Relaxed structures: TaPtSe2Te2

In TaPtSe2Te2, every Ta atom was replaced by V, Nb or W. Each began in the structure of TaPtSe2Te2, and the atoms and the lattice relaxed within its symmetry.

TaPtSe2Te2 (P-3m1), relaxed in rVV10 (our DFT code):
{"group": "P-3m1", "cell": {"a": 3.785, "c": 12.241}, "sites": [["Pt", "1b", 0, 0, 0.5], ["Se", "2d", "1/3", "2/3", 0.6093], ["Ta", "1a", 0, 0, 0], ["Te", "2d", "1/3", "2/3", 0.148]]}

TaPtSe2Te2 (P-3m1), relaxed in vdW-DF-C09 (SIESTA):
{"group": "P-3m1", "cell": {"a": 3.715, "c": 11.95}, "sites": [["Pt", "1b", 0, 0, 0.5], ["Se", "2d", "1/3", "2/3", 0.6131], ["Ta", "1a", 0, 0, 0], ["Te", "2d", "1/3", "2/3", 0.1513]]}

VPtSe2Te2 (P-3m1), spin-polarized, unstable to distortion according to a learned potential, relaxed in rVV10 (our DFT code):
{"group": "P-3m1", "cell": {"a": 3.805, "c": 11.616}, "sites": [["Pt", "1b", 0, 0, 0.5], ["Se", "2d", "1/3", "2/3", 0.6143], ["Te", "2d", "1/3", "2/3", 0.1422], ["V", "1a", 0, 0, 0]]}

NbPtSe2Te2 (P-3m1), relaxed in rVV10 (our DFT code):
{"group": "P-3m1", "cell": {"a": 3.785, "c": 12.138}, "sites": [["Nb", "1a", 0, 0, 0], ["Pt", "1b", 0, 0, 0.5], ["Se", "2d", "1/3", "2/3", 0.6102], ["Te", "2d", "1/3", "2/3", 0.1504]]}

WPtSe2Te2 (P-3m1), unstable to distortion according to a learned potential, relaxed in rVV10 (our DFT code):
{"group": "P-3m1", "cell": {"a": 3.733, "c": 12.279}, "sites": [["Pt", "1b", 0, 0, 0.5], ["Se", "2d", "1/3", "2/3", 0.6115], ["Te", "2d", "1/3", "2/3", 0.1445], ["W", "1a", 0, 0, 0]]}

WPtSe2Te2 (P-3m1), unstable to distortion according to a learned potential, relaxed in vdW-DF-C09 (SIESTA):
{"group": "P-3m1", "cell": {"a": 3.659, "c": 12.063}, "sites": [["Pt", "1b", 0, 0, 0.5], ["Se", "2d", "1/3", "2/3", 0.6151], ["Te", "2d", "1/3", "2/3", 0.1479], ["W", "1a", 0, 0, 0]]}

VPtSe2Te2 (P-3m1), held on the lattice of TaPtSe2Te2, spin-polarized, relaxed in r2SCAN+rVV10 (our DFT code):
{"group": "P-3m1", "cell": {"a": 3.711, "c": 12.345}, "sites": [["Pt", "1b", 0, 0, 0.5], ["Se", "2d", "1/3", "2/3", 0.6064], ["Te", "2d", "1/3", "2/3", 0.1365], ["V", "1a", 0, 0, 0]]}

VPtSe2Te2 (P-3m1), held on the lattice of TaPtSe2Te2, spin-polarized, relaxed in rVV10 (our DFT code):
{"group": "P-3m1", "cell": {"a": 3.785, "c": 12.244}, "sites": [["Pt", "1b", 0, 0, 0.5], ["Se", "2d", "1/3", "2/3", 0.6099], ["Te", "2d", "1/3", "2/3", 0.1373], ["V", "1a", 0, 0, 0]]}
